Crystal record: AgAlTe2 (R3m)

The starting structure is that of CdTe (F-43m), with Cd replaced by equal parts of Ag and Al in one ordered arrangement.

Structure relaxed by PBE in the program VASP. Relaxed separately: the machine-learned potential MACE-MPA-0.

Computing times, on virtual CPUs of a shared server
Method | k-points | One run
PBE (VASP) | 10×10×10 | 85 s on 1 CPU
rSCAN (VASP) | 10×10×10 | 5.6 min on 2 CPUs
MACE-MPA-0 | n/a | under 1 s on 1 CPU
One run is the wall time to compute the 4-atom cell from scratch, at fixed geometry with those k-points, plus any analysis of its bands, orbitals and charges, which differs between methods.

The density of states is a broadened average over interpolated bands, and can be 20% or more from the value at the Fermi level itself. The Fermi velocity is from interpolated bands, which at times puts it 10 to 20% too low.

Property | PBE | MACE-MPA-0
Formation energy (eV/atom) | −0.251 | −0.272
Volume per atom (Å³) | 32.09 | 31.95
Bulk modulus (GPa) | n/a | 35
Density of states at E_F (states/eV per atom) | 0.16 | n/a
Mean Fermi velocity (10⁵ m/s) | 3.0 | n/a

It has no band gap in PBE, and the states at the Fermi level are mainly Te p and Ag d.

A sample of this composition has been made, with a cell that fits I-42d (quoted by Yuan et al., 2023).

At 0 K, MACE-MPA-0 finds no imaginary vibration in a supercell of 16 atoms.

The crystal is trigonal (R3m). Its primitive cell in extended XYZ format, in Å:
4
Lattice="2.2564 3.9082 0 4.5128 0 0 -2.2564 -1.3027 -7.2771" pbc="T T T"
Al 0 0 -0.164
Ag 2.256 1.303 -3.488
Te 0 0 -2.711
Te 2.256 1.303 -6.371